Trigonal Ni7Cu2 from first principles

The starting structure is a calculated one from the Alexandria database (agm005532503).

Our DFT code relaxed the cell in PBEsol, with our DFT code's soft PAW datasets, plane waves to 420 eV, Gaussian smearing of 0.1 eV. That geometry also served for v2-sregTM (VASP). A copy was also relaxed with the machine-learned potential PET-OMat-S and r2SCAN (our DFT code).

Computing times, on virtual CPUs of a shared AMD EPYC server
Method | k-points | One run
PBEsol (our DFT code) | 8×8×5 | 48 s on 1 CPU
v2-sregTM (VASP) | 8×8×5 | not given
r2SCAN (our DFT code) | 8×8×5 | 50 s on 1 CPU
HSE06 (our DFT code) | 8×8×5 | 78 s on 12 CPUs
PET-OMat-S | n/a | under 1 s on 1 CPU
PBEsol+DMFT (w2dynamics) | 12×12×8 | not given
One run is the wall time to compute the 9-atom cell from scratch, at fixed geometry with those k-points, plus any analysis of its bands, orbitals and charges, which differs between methods. DMFT's k-points and times are for primitive cells, which can have fewer atoms, and one run covers its bands and all the iterations of its loop.

v2-sregTM is a simplified and regularised form of Tao and Mo's meta-GGA. The density of states is a broadened average over interpolated bands, and can be 20% or more from the value at the Fermi level itself. The spins were started parallel, and another order may lie lower. A review of the runs doubts the spin moment per atom, volume per atom, density of states and formation energy from HSE06 (our DFT code), as the cell may not be fully relaxed.

Formation energy (eV/atom): PBEsol gives 0.027, PET-OMat-S gives 0.024, r2SCAN gives 0.039
Spin moment per atom (μB): PBEsol gives 0.40, v2-sregTM gives 0.44, r2SCAN gives 0.50
Volume per atom (Å³): PBEsol gives 10.56, PET-OMat-S gives 10.95, r2SCAN gives 10.70
Bulk modulus (GPa): PBEsol gives 216, PET-OMat-S gives 193, r2SCAN gives 204
Density of states at E_F (states/eV per atom): PBEsol gives 1.49, v2-sregTM gives 1.16, r2SCAN gives 1.07
Shear modulus (GPa): PBEsol gives 94, PET-OMat-S gives 83, r2SCAN gives 90
Debye temperature from elasticity (K): PBEsol gives 479, PET-OMat-S gives 455, r2SCAN gives 470

It has no band gap in PBEsol, and the states at the Fermi level are mainly Ni d. Dynamical mean-field theory (PBEsol+DMFT in w2dynamics; U = 8.5 eV and J = 0.93 eV on Ni d) describes the paramagnet at 600 K. Such results depend on U and J. The paramagnet is a Fermi liquid. It has a mass enhancement of 2.2 and no large unscreened d moment.

At 0 K, PBEsol finds no imaginary vibration at the zone centre. In PBEsol it is unstable against its elements.

The crystal is trigonal (P-31m). Its primitive cell in extended XYZ format, in Å:
9
Lattice="4.2624 0 0 -2.1312 3.6913 0 0 0 6.0408" pbc="T T T"
Ni 0 0 0
Ni 1.409 0 2.027
Ni 2.853 0 4.014
Ni -0.705 1.221 2.027
Ni -1.426 2.471 4.014
Ni 1.426 2.471 2.027
Ni 0.705 1.221 4.014
Cu 0 2.461 0
Cu 2.131 1.23 0